Rb4HClBr2 (P2/m)

This crystal was modelled from Cs4HClBr2 (P2/m) by replacing Cs by Rb.

How was it computed?
Structure relaxed by PBEsol in the program VASP. Also run on that structure: the hybrid HSE06 (VASP). Relaxed separately: the machine-learned potential PET-OMAD-S and r2SCAN (VASP).

Computing times, on virtual CPUs of a shared AMD EPYC server
Method | k-points | One run
PBEsol (VASP) | 3×6×3 | 2.4 min on 1 CPU
r2SCAN (VASP) | 3×6×3 | 4.6 min on 1 CPU
r2SCAN-L (VASP) | 3×6×3 | 78 s on 6 CPUs
DD-RSH-CAM (VASP) | 2×3×2 | 2 min on 6 CPUs
HSE06 (VASP) | 2×4×2 | 2.1 min on 12 CPUs
PET-OMAD-S | n/a | under 1 s on 1 CPU
One run is the wall time to compute the 8-atom cell from scratch, at fixed geometry with those k-points, plus any analysis of its bands, orbitals and charges, which differs between methods. One run of DD-RSH-CAM (VASP) leaves out the run for its permittivity. Semilocal runs correct the energies, forces and stresses of HSE06 (VASP) for a coarse k-mesh, and a single run's time leaves them out.

The formation energy's elemental references include the Br2 molecule. The HSE06 k-mesh is coarse, which can put its gap about 0.05 eV off.

Where are the atoms?
The crystal is monoclinic (P2/m). Its primitive cell in fractional coordinates:
a, b, c = 8.055, 4.654, 8.099 Å; α, β, γ = 90°, 109.28°, 90°
H 0 0 0
Cl 0.5 0.5 0
Br 0 0.5 0.5
Br 0.5 0 0.5
Rb 0.2474 0 0.7684
Rb 0.7526 0 0.2316
Rb 0.2359 0.5 0.2283
Rb 0.7641 0.5 0.7717

What is known of its stability?
At 0 K, PBEsol finds no imaginary vibration at the zone centre.

What does the calculation predict?
Property | Method and value
Band gap (eV) | PBEsol gives 3.49, HSE06 gives 4.68, r2SCAN gives 4.02
Formation energy (eV/atom) | PBEsol gives −1.454, PET-OMAD-S gives −1.452, r2SCAN gives −1.644
Volume per atom (Å³) | PBEsol gives 35.82, PET-OMAD-S gives 35.76, r2SCAN gives 37.08
Mean static permittivity | PBEsol gives 6.8
Bulk modulus (GPa) | PBEsol gives 14, PET-OMAD-S gives 13, r2SCAN gives 14
Mean electronic permittivity | PBEsol gives 2.61

In PBEsol the gap is indirect; the valence edge is mainly H s; the conduction edge is mainly Rb s and Br s. The hybrid DD-RSH-CAM in the program VASP disagrees on the band gap, giving 6.46 eV.